Relaxed structures: HfTi

One point defect at a time was put into HfTi: Ti vacancy (site 1 of 3); Ti vacancy (site 3 of 3); Hf vacancy (site 3 of 3). The perfect cell has 36 atoms. Its lattice was held, and the atoms relaxed.

HfTi (Cm), relaxed in PBEsol:
{"group": "Cm", "cell": {"a": 10.928, "b": 3.058, "c": 7.116, "beta": 103.97}, "sites": [["Hf", "2a", 0.0207, 0.5, 0.8016], ["Hf", "2a", 0.1456, 0, 0.5321], ["Hf", "2a", 0.1935, 0, 0.137], ["Ti", "2a", 0.3056, 0.5, 0.8648], ["Ti", "2a", 0.3656, 0.5, 0.4689], ["Ti", "2a", 0.469, 0, 0.1956]]}

A neutral Ti vacancy (site 1 of 3) in HfTi (Cm), 36-atom cell, relaxed in PBEsol:
35
Lattice="-3.7646 4.5873 -6.8951 3.7646 4.5873 6.8951 10.9277 0 -0.0304" pbc="T T T"
Hf -2.037 4.587 -5.815
Ti 0.995 4.587 -5.479
Ti 5.095 4.587 -3.912
Ti -0.527 2.988 -3.704
Ti -0.527 6.187 -3.704
Hf 7.866 4.587 -3.008
Hf 2.553 3.131 -2.947
Hf 2.553 6.044 -2.947
Hf 0.616 1.521 -1.403
Hf 5.725 3.103 -1.358
Hf 0.241 4.587 -1.372
Hf 5.725 6.072 -1.358
Hf 0.616 7.654 -1.403
Ti 8.927 2.8 -1.038
Ti 8.927 6.374 -1.038
Ti 3.595 1.298 -0.849
Ti 3.595 7.876 -0.849
Hf 2.065 3.106 0.727
Hf 2.065 6.068 0.727
Hf 7.477 4.587 0.774
Hf 7.228 1.534 0.984
Hf 7.228 7.641 0.984
Ti 10.233 1.722 1.193
Ti 10.233 7.453 1.193
Ti 10.415 4.587 1.384
Ti 4.888 3.177 1.484
Ti 4.888 5.998 1.484
Ti 8.649 3.032 3.183
Ti 3.127 4.587 3.219
Ti 8.649 6.143 3.183
Hf 11.556 2.948 3.501
Hf 11.556 6.227 3.501
Hf 6.176 4.587 3.586
Hf 9.923 4.587 5.431
Ti 12.836 4.587 6.044

A neutral Ti vacancy (site 3 of 3) in HfTi (Cm), 36-atom cell, relaxed in PBEsol:
35
Lattice="-3.7646 4.5873 -6.8951 3.7646 4.5873 6.8951 10.9277 0 -0.0304" pbc="T T T"
Hf -1.927 4.587 -5.924
Ti 1.049 4.587 -5.501
Ti -0.556 3.067 -3.651
Ti -0.556 6.108 -3.651
Hf 7.834 4.587 -3.268
Hf 2.454 3.055 -3.242
Hf 2.454 6.12 -3.242
Hf 0.57 1.548 -1.365
Hf 5.979 3.053 -1.448
Hf 0.638 4.587 -1.419
Hf 5.979 6.122 -1.448
Hf 0.57 7.627 -1.365
Ti 9.027 3.083 -0.972
Ti 9.027 6.091 -0.972
Ti 3.551 1.552 -0.929
Ti 3.551 7.623 -0.929
Ti 3.55 4.587 -0.846
Hf 7.344 1.512 0.888
Hf 7.322 4.587 0.905
Hf 7.344 7.663 0.888
Hf 1.867 3.05 0.962
Hf 1.867 6.125 0.962
Ti 10.23 1.518 1.343
Ti 4.808 3.02 1.335
Ti 10.249 4.587 1.284
Ti 4.808 6.155 1.335
Ti 10.23 7.657 1.343
Ti 8.678 3.129 3.202
Ti 3.211 4.587 3.22
Ti 8.678 6.045 3.202
Hf 11.614 3.057 3.646
Hf 11.614 6.118 3.646
Hf 6.148 4.587 3.67
Hf 9.776 4.587 5.537
Ti 12.817 4.587 5.936

A neutral Hf vacancy (site 3 of 3) in HfTi (Cm), 36-atom cell, relaxed in PBEsol:
35
Lattice="-3.7646 4.5873 -6.8951 3.7646 4.5873 6.8951 10.9277 0 -0.0304" pbc="T T T"
Hf -2.069 4.587 -5.668
Ti 0.896 4.587 -5.536
Ti 5.022 4.587 -3.758
Ti -0.525 3.05 -3.632
Ti -0.525 6.125 -3.632
Hf 2.414 3.074 -3.231
Hf 2.414 6.101 -3.231
Hf 6.038 3.066 -1.411
Hf 6.038 6.109 -1.411
Hf 0.581 1.518 -1.336
Hf 0.621 4.587 -1.334
Hf 0.581 7.657 -1.336
Ti 9.026 3.118 -1.023
Ti 3.645 4.587 -1.006
Ti 9.026 6.057 -1.023
Ti 3.554 1.46 -0.885
Ti 3.554 7.714 -0.885
Hf 7.326 1.535 0.902
Hf 7.373 4.587 0.911
Hf 7.326 7.64 0.902
Hf 1.948 3.045 0.953
Hf 1.948 6.13 0.953
Ti 10.202 1.664 1.261
Ti 4.821 3.094 1.336
Ti 10.292 4.587 1.345
Ti 4.821 6.081 1.336
Ti 10.202 7.51 1.261
Ti 8.645 3.037 3.229
Ti 8.645 6.137 3.229
Ti 3.147 4.587 3.276
Hf 11.571 2.985 3.557
Hf 6.142 4.587 3.629
Hf 11.571 6.19 3.557
Hf 9.799 4.587 5.48
Ti 12.781 4.587 5.929
